Relaxed structures: Nb3Pt

In Nb3Pt, every Pt atom was replaced by Ni, Pd or Au. Each began in the structure of Nb3Pt, and the atoms and the lattice relaxed within its symmetry.

Nb3Pt (Pm-3n), relaxed in LDA (VASP):
{"group": "Pm-3n", "cell": {"a": 5.125}, "sites": [["Nb", "6c", 0, 0.5, 0.25], ["Pt", "2a", 0, 0, 0]]}

Nb3Pt (Pm-3n), relaxed in rSCAN (VASP):
{"group": "Pm-3n", "cell": {"a": 5.165}, "sites": [["Nb", "6c", 0, 0.5, 0.25], ["Pt", "2a", 0, 0, 0]]}

Nb3Pt (Pm-3n), relaxed in TM (VASP):
{"group": "Pm-3n", "cell": {"a": 5.149}, "sites": [["Nb", "6c", 0, 0.5, 0.25], ["Pt", "2a", 0, 0, 0]]}

Nb3Ni (Pm-3n), relaxed in TM (VASP):
{"group": "Pm-3n", "cell": {"a": 5.05}, "sites": [["Nb", "6c", 0, 0.5, 0.25], ["Ni", "2a", 0, 0, 0]]}

Nb3Pd (Pm-3n), relaxed in LDA (VASP):
{"group": "Pm-3n", "cell": {"a": 5.121}, "sites": [["Nb", "6c", 0, 0.5, 0.25], ["Pd", "2a", 0, 0, 0]]}

Nb3Pd (Pm-3n), relaxed in rSCAN (VASP):
{"group": "Pm-3n", "cell": {"a": 5.168}, "sites": [["Nb", "6c", 0, 0.5, 0.25], ["Pd", "2a", 0, 0, 0]]}

Nb3Au (Pm-3n), relaxed in TM (VASP):
{"group": "Pm-3n", "cell": {"a": 5.194}, "sites": [["Au", "2a", 0, 0, 0], ["Nb", "6c", 0, 0.5, 0.25]]}

Nb3Ni (Pm-3n), held on the lattice of Nb3Pt, spin-polarized, relaxed in r2SCAN (VASP):
{"group": "Pm-3n", "cell": {"a": 5.169}, "sites": [["Nb", "6c", 0, 0.5, 0.25], ["Ni", "2a", 0, 0, 0]]}

Nb3Ni (Pm-3n), held on the lattice of Nb3Pt, spin-polarized, relaxed in PBEsol (Quantum ESPRESSO):
{"group": "Pm-3n", "cell": {"a": 5.127}, "sites": [["Nb", "6c", 0, 0.5, 0.25], ["Ni", "2a", 0, 0, 0]]}

Nb3Ni (Pm-3n), held on the lattice of Nb3Pt, spin-polarized, relaxed in TM (VASP):
{"group": "Pm-3n", "cell": {"a": 5.149}, "sites": [["Nb", "6c", 0, 0.5, 0.25], ["Ni", "2a", 0, 0, 0]]}
